Relaxed structures: Mn3Co4Si

In Mn3Co4Si, every Mn atom was replaced by Cr, Fe or Cu. Each began in the structure of Mn3Co4Si, and the atoms and the lattice relaxed within its symmetry.

Mn3Co4Si (I4/mmm), spin-polarized, relaxed in LDA (GPAW):
{"group": "I4/mmm", "cell": {"a": 3.911, "c": 11.104}, "sites": [["Co", "8g", 0, 0.5, 0.1239], ["Mn", "2a", 0, 0, 0], ["Mn", "4e", 0, 0, 0.2512], ["Si", "2b", 0, 0, 0.5]]}

Mn3Co4Si (I4/mmm), spin-polarized, relaxed in optPBE-vdW (VASP):
{"group": "I4/mmm", "cell": {"a": 4.012, "c": 11.373}, "sites": [["Co", "8g", 0, 0.5, 0.1233], ["Mn", "2a", 0, 0, 0], ["Mn", "4e", 0, 0, 0.2517], ["Si", "2b", 0, 0, 0.5]]}

Mn3Co4Si (I4/mmm), spin-polarized, relaxed in r2SCAN+rVV10 (VASP):
{"group": "I4/mmm", "cell": {"a": 3.971, "c": 11.269}, "sites": [["Co", "8g", 0, 0.5, 0.1224], ["Mn", "2a", 0, 0, 0], ["Mn", "4e", 0, 0, 0.2518], ["Si", "2b", 0, 0, 0.5]]}

Cu3Co4Si (I4/mmm), spin-polarized, relaxed in LDA (GPAW):
{"group": "I4/mmm", "cell": {"a": 3.863, "c": 11.107}, "sites": [["Co", "8g", 0, 0.5, 0.1197], ["Cu", "2a", 0, 0, 0], ["Cu", "4e", 0, 0, 0.2477], ["Si", "2b", 0, 0, 0.5]]}

Cu3Co4Si (I4/mmm), spin-polarized, relaxed in optPBE-vdW (VASP):
{"group": "I4/mmm", "cell": {"a": 3.951, "c": 11.522}, "sites": [["Co", "8g", 0, 0.5, 0.1183], ["Cu", "2a", 0, 0, 0], ["Cu", "4e", 0, 0, 0.2476], ["Si", "2b", 0, 0, 0.5]]}

Cu3Co4Si (I4/mmm), spin-polarized, relaxed in r2SCAN-L (VASP) (doubtful):
{"group": "I4/mmm", "cell": {"a": 3.836, "c": 11.957}, "sites": [["Co", "8g", 0, 0.5, 0.1188], ["Cu", "2a", 0, 0, 0], ["Cu", "4e", 0, 0, 0.2484], ["Si", "2b", 0, 0, 0.5]]}
